Crystal record: CsRbC2N2 (Pc)

This crystal was built from KCN (Cm) by replacing K by Cs, then making a 2 + 2 superlattice of Cs and Rb (11-20) planes.

How was it computed?
VASP relaxed the cell in HSE06, with PBE PAW potentials (C, N, Rb_sv, Cs_sv), a 520 eV cutoff, Gaussian smearing of 0.02 eV, 25% exact exchange screened at 0.2 1/Å, and energies, forces and stresses corrected to twice the k-points along each axis by r2SCAN's change. That geometry also served for TPSS (Quantum ESPRESSO). A copy was also relaxed with r2SCAN (VASP).

Computing times, on virtual CPUs of a shared Intel Xeon server
Method | k-points | One run
HSE06 (VASP) | 3×2×1 | not given
r2SCAN (VASP) | 6×4×2 | not given
TPSS (Quantum ESPRESSO) | 6×4×2 | 3.5 min on 16 CPUs
mTASK (VASP) | 6×4×2 | not given
DD-PBE0 (VASP) | 4×2×1 | not given
HSE06+BSE (VASP) | 5×3×2 | not given
One run is the wall time to compute the 12-atom cell from scratch, at fixed geometry with those k-points, plus any analysis of its bands, orbitals and charges, which differs between methods. One run of DD-PBE0 (VASP) leaves out the run for its permittivity. Semilocal runs correct the energies, forces and stresses of HSE06 (VASP) for a coarse k-mesh, and a single run's time leaves them out. The time of a method with +BSE in its name includes its semilocal bands and screening, but not the run whose gap it borrows.

The formation energy's elemental references include diamond-cubic C. Optical values are for the mean permittivity over polarisations, from direct transitions, broadened by 0.1 eV or more, and lack excitons, local fields and phonons. They have a k-mesh of their own (10×8×4), which can leave them a few per cent off. For HSE06 they come from its own bands, often on a coarser mesh. The onset of absorption is not the band gap. In tests on known crystals, it was typically 23% too low in PBEsol and 8% too low in r2SCAN, but 9% too high with the hybrid HSE06. The HSE06 k-mesh is coarse, which can put its gap about 0.1 eV off.

Where are the atoms?
The crystal is monoclinic, Pc (No. 7), with a = 4.196 Å, b = 11.512 Å, c = 6.097 Å, β = 94.2°. Its sites are C 2a (0.408, 0.1183, 0.040), 2a (0.420, 0.6210, 0.061); N 2a (0.568, 0.1171, 0.890), 2a (0.573, 0.3474, 0.419); Rb 2a (0.980, 0.1194, 0.485); Cs 2a (0.976, 0.3696, 0.000).

What does the calculation predict?
Method | Band gap (eV) | Formation energy (eV/atom) | Volume per atom (Å³) | Onset of strong absorption (10 per μm), in eV
HSE06 | 6.33 | −0.282 | 24.48 | 7.48
r2SCAN | 5.15 | −0.419 | 23.64 | 6.34
TPSS | 5.11 | n/a | n/a | n/a

In HSE06 the gap is indirect; the conduction edge is mainly Cs d, C p and N p. The hybrid DD-PBE0 in the program VASP disagrees on the band gap, giving 8.65 eV. Local-orbital PBEsol+D3 in the program SIESTA has no result, as its relaxation didn't settle in 14 steps. Excitons were added by the Bethe-Salpeter equation (HSE06+BSE, in VASP), on PBEsol bands moved rigidly to the gap of HSE06. A supercell's folded zone can make an indirect gap and its exciton count as direct. In tests, such excitons' binding energies lay up to 35% above those of published calculations. The ions are held still. In a polar crystal their screening weakens the real binding, at times severalfold if it is well under 1 eV. The equation's k-mesh and limited bands can put its refractive index 5% off, or 10% near the absorption edge. HSE06's gap is often 1 to 3 eV too narrow in a wide-gap crystal, and about 1 eV in a thin film, which puts the excitons too low by as much, and an index up to 15% too high. In HSE06+BSE, the lowest direct exciton's binding energy is 2.38 eV, the lowest bright exciton's energy is 4.57 eV, the onset of strong absorption is 4.49 eV and the mean refractive index at 589 nm is 1.66. The binding energy counts from the smallest direct gap, and that exciton is dark or weak.

What is known of its stability?
At 0 K, PBEsol in the program VASP finds no imaginary vibration at the zone centre.